Relaxed structures: LaAu9Zn3

One point defect at a time was put into LaAu9Zn3: Zn-on-Au antisite (12-fold site); La-on-Au antisite (12-fold site); Au interstitial. The perfect cell has 26 atoms. Its lattice was held, and the atoms relaxed.

A neutral Zn-on-Au antisite (12-fold site) in LaAu9Zn3 (P-1), 26-atom cell, relaxed in r2SCAN:
26
Lattice="2.6772 -6.7192 0.0024 3.1611 0.0006 6.565 -7.5503 -0.0004 6.5543" pbc="T T T"
Au 0.262 -2.251 2.148
Au 2.68 -4.285 2.171
Zn 4.205 -6.686 3.247
Au -1.135 -0.006 3.281
Au 0.507 -4.276 4.356
Au -2.274 -2.377 4.363
Au -2.12 -5.22 5.054
Au 3.199 -5.25 5.168
Au 0.537 -1.466 5.151
Au -4.861 -1.362 5.425
La 0.553 -6.679 6.523
La 5.786 -6.68 6.536
Zn -3.547 -3.413 6.512
Zn -0.857 -3.372 6.541
Zn 1.849 -3.343 6.621
Au -2.262 -5.351 7.898
Au 0.457 -1.512 7.979
Au 3.067 -5.238 8.054
Zn -4.805 -1.518 8.086
Au -2.28 -2.392 8.641
Au 0.422 -4.347 8.746
Au -3.333 -0.047 9.828
Zn -0.664 -0.18 9.869
Au -1.728 -4.297 10.893
Au -4.355 -2.42 10.95
Zn -3.044 -3.379 13.113

A neutral Zn-on-Au antisite (12-fold site) in LaAu9Zn3 (P-1), 26-atom cell, relaxed in PBEsol:
26
Lattice="2.6444 -6.6384 -0.0026 3.1112 0.0009 6.5218 -7.4694 -0.0002 6.5297" pbc="T T T"
Zn 1.331 -3.341 0.001
Au 2.664 -4.232 2.18
Au 0.233 -2.253 2.158
Zn 4.163 -6.616 3.229
Au -1.118 -0.005 3.269
Au 0.466 -4.221 4.301
Au -2.248 -2.363 4.319
Au -2.129 -5.161 5.049
Au 3.13 -5.186 5.13
Au 0.509 -1.452 5.124
Au -4.823 -1.362 5.36
La 0.528 -6.603 6.486
La 5.705 -6.597 6.488
Zn -3.515 -3.36 6.49
Zn -0.859 -3.328 6.513
Zn 1.811 -3.308 6.569
Au -2.226 -5.28 7.862
Au 0.453 -1.489 7.936
Au 3.042 -5.179 7.986
Zn -4.764 -1.488 8.025
Au -2.252 -2.374 8.633
Au 0.424 -4.286 8.718
Zn -0.666 -0.145 9.808
Au -3.306 -0.038 9.782
Au -1.74 -4.226 10.813
Au -4.333 -2.396 10.876

A neutral La-on-Au antisite (12-fold site) in LaAu9Zn3 (P-1), 26-atom cell, relaxed in r2SCAN:
26
Lattice="2.6772 -6.7192 0.0024 3.1611 0.0006 6.565 -7.5503 -0.0004 6.5543" pbc="T T T"
Au 2.666 -4.552 1.974
Au -0.4 -2.493 2.088
Au -1.004 -0.077 3.304
Zn -3.683 -0.375 3.378
Au 0.586 -4.313 4.278
Au -2.263 -2.397 4.362
Au 0.866 -1.517 4.776
Au -2.01 -5.219 5.099
Au -4.955 -1.429 5.431
Au 2.974 -5.535 5.591
Zn 1.783 -3.354 6.438
Zn -0.823 -3.255 6.415
La 0.365 -6.702 6.548
Zn 4.457 -3.593 6.601
Zn -3.491 -3.36 6.564
Au 0.383 -1.261 7.625
Au -2.169 -5.239 7.896
Au 2.953 -5.254 8.322
La -5.189 -1.542 8.53
Au 0.359 -4.139 8.624
Au -2.16 -2.299 8.666
Au -0.42 -6.577 9.834
Zn -3.264 -5.827 10.094
Au -1.517 -4.162 10.906
Au -4.089 -2.871 10.899
La -4.409 -0.006 12.898

A neutral La-on-Au antisite (12-fold site) in LaAu9Zn3 (P-1), 26-atom cell, relaxed in PBEsol:
26
Lattice="2.6444 -6.6384 -0.0026 3.1112 0.0009 6.5218 -7.4694 -0.0002 6.5297" pbc="T T T"
Au 2.668 -4.449 2.021
Au -0.396 -2.528 2.137
Au -0.983 -0.086 3.23
Zn -3.66 -0.316 3.352
Au 0.572 -4.269 4.212
Au -2.248 -2.357 4.334
Au 0.794 -1.498 4.783
Au -2.001 -5.147 5.056
Au -4.888 -1.379 5.405
Au 2.897 -5.421 5.453
Zn 1.758 -3.307 6.413
Zn -0.813 -3.232 6.39
La 0.381 -6.627 6.519
Zn 4.416 -3.583 6.525
Zn -3.457 -3.303 6.536
Au 0.382 -1.3 7.634
Au -2.138 -5.174 7.829
Au 2.945 -5.219 8.172
La -5.181 -1.517 8.43
Au 0.358 -4.161 8.627
Au -2.157 -2.289 8.646
Au -0.514 -6.553 9.834
Zn -3.17 -5.813 10.036
Au -1.526 -4.073 10.846
Au -4.076 -2.703 10.858
La -1.777 -6.624 12.883

A neutral Au interstitial in LaAu9Zn3 (P-1), 26-atom cell, relaxed in r2SCAN:
27
Lattice="2.6772 -6.7192 0.0024 3.1611 0.0006 6.565 -7.5503 -0.0004 6.5543" pbc="T T T"
Au -0.427 -2.361 1.901
Au 1.556 -6.663 3.245
Zn 1.609 -2.354 3.244
Zn -1.055 -6.453 3.265
Au 0.309 -4.309 4.291
Au -2.099 -2.357 4.32
Au -4.563 -1.334 5.049
Au -2.252 -5.16 5.135
Au 3.107 -5.113 5.195
Au 0.443 -1.245 5.285
Zn 1.763 -3.249 6.292
La 0.513 -6.56 6.534
Zn -3.512 -3.265 6.511
Zn -0.838 -3.245 6.505
Zn -6.133 -3.28 6.743
Au -4.815 -1.237 7.753
Au 3.199 -5.164 7.929
Au -2.05 -5.096 7.88
Au 0.224 -1.337 8.017
Au -4.7 -4.334 8.68
Au 0.531 -4.224 8.69
Au -2.247 -2.373 8.704
Au -0.469 -6.677 9.767
Au -3.208 -6.51 9.845
Au -1.655 -4.239 10.933
Au -3.875 -2.408 11.086
La -1.708 -6.637 13.043

A neutral Au interstitial in LaAu9Zn3 (P-1), 26-atom cell, relaxed in PBEsol:
27
Lattice="2.6444 -6.6384 -0.0026 3.1112 0.0009 6.5218 -7.4694 -0.0002 6.5297" pbc="T T T"
Au -0.41 -2.346 1.878
Au 1.549 -6.589 3.197
Zn -1.041 -6.397 3.244
Zn 1.567 -2.31 3.259
Au 0.284 -4.266 4.235
Au -2.078 -2.338 4.272
Au -4.507 -1.32 5.045
Au -2.237 -5.114 5.109
Au 3.045 -5.022 5.141
Au 0.4 -1.192 5.265
Zn 1.707 -3.196 6.243
La 0.49 -6.475 6.504
Zn -3.475 -3.236 6.481
Zn -0.846 -3.211 6.456
Zn -6.053 -3.263 6.704
Au -4.771 -1.239 7.733
Au -2.041 -5.053 7.83
Au 3.142 -5.109 7.863
Au 0.216 -1.335 7.966
Au -4.645 -4.255 8.686
Au 0.506 -4.171 8.662
Au -2.229 -2.362 8.672
Au -0.475 -6.604 9.704
Au -3.171 -6.423 9.811
Au -1.648 -4.175 10.841
Au -3.845 -2.35 11.041
La -1.711 -6.537 12.983
